Crystal record: Y2Ni2O5 (Pbam)

The starting structure is that of Nd2Cu2O5 (Pbam), with Cu replaced by Ni, and Nd replaced by Y.

Method
VASP relaxed the atoms and the lattice in PBE+U, with PBE PAW potentials (O, Ni_pv, Y_sv), a 520 eV cutoff, Gaussian smearing of 0.05 eV, U = 6.2 eV on Ni d and 4×3×6 k-points along the computed cell's own vectors. r2SCAN was run once at that geometry, with no U, from the same starting spins. The spins are collinear and spin–orbit coupling is left out, so no moment has an orbital part. An atom's moment is the part within a sphere round it, so the atoms' moments needn't add up to the cell's. In a test, such moments on V to Ni lay typically 0.2 to 0.4 μB from measured ordered moments. In a test, a search of spin orders like the one below ended with antiparallel spins for three in four known antiferromagnets, and with parallel ones for seven in eight ferromagnets.

Computing times, on virtual CPUs of a shared Intel Xeon server
Method | k-points | Work | Runs | Total CPU time
PBE+U (VASP) | 4×3×6 | 1 cell of 18 atoms, relaxed | 10 | 2.8 h
r2SCAN (VASP) | 4×3×6 | 1 cell of 18 atoms, fixed geometry | 1 | 29 min
A total includes any relaxation, mostly from another method's geometry, and further runs for band edges, spin states, other properties or references, whose cells and meshes can differ.

The PBE+U formation energy is against the pure elements, each relaxed by the same method but with no U on Ni. It includes the fitted corrections of Wang et al. (2021) that the Materials Project uses: −0.687 eV for each O and −2.541 eV for each Ni. In a test on known compounds, such values lay typically 0.05 eV per atom from measured enthalpies, and over 0.18 in one case of ten. It doesn't show whether the crystal is stable against other compounds.

Results
Net spin moment of the 18-atom cell: PBE+U gives 0.00 μB, r2SCAN gives 0.00 μB
Formation energy: PBE+U gives −2.576 eV/atom
Volume: PBE+U gives 11.53 Å³ per atom

In PBE+U the state given has antiparallel spins that cancel, and a gap at the computed k-points. Its spins started with sizes of 3 μB on Ni. The crystal was first relaxed from a start with parallel spins, and two other patterns of signs were then tried at that geometry. The lower lay 42 meV per atom of Ni below the first state, so it was relaxed in its turn and is the one given. The first had parallel spins, with a net moment of 8.00 μB for this cell. An order that wasn't tried may lie lower. The relaxation kept the symmetry of the atoms and their starting spins. Any distortions of under 0.02 Å were then averaged out.

Structure
The crystal is orthorhombic (Pbam). Its 18-atom cell in fractional coordinates:
a, b, c = 6.135, 8.878, 3.809 Å; α, β, γ = 90°, 90°, 90°
O 0.5 0.5 0
O 0 0 0
O 0.876 0.6652 0
O 0.124 0.3348 0
O 0.376 0.8348 0
O 0.624 0.1652 0
O 0.247 0.6061 0.5
O 0.753 0.3939 0.5
O 0.253 0.1061 0.5
O 0.747 0.8939 0.5
Ni 0.1902 0.576 0
Ni 0.8098 0.424 0
Ni 0.6902 0.924 0
Ni 0.3098 0.076 0
Y 0.1262 0.8461 0.5
Y 0.8738 0.1539 0.5
Y 0.6262 0.6539 0.5
Y 0.3738 0.3461 0.5

Spin moments in μB, in the same order of atoms:
PBE+U: 0.00 0.00 −0.04 0.04 0.04 −0.04 0.05 −0.05 0.05 −0.05 1.74 −1.74 −1.74 1.74 −0.01 0.01 0.01 −0.01
r2SCAN: 0.00 0.00 −0.07 0.07 0.07 −0.07 0.08 −0.08 0.08 −0.08 1.58 −1.58 −1.58 1.58 −0.02 0.02 0.02 −0.02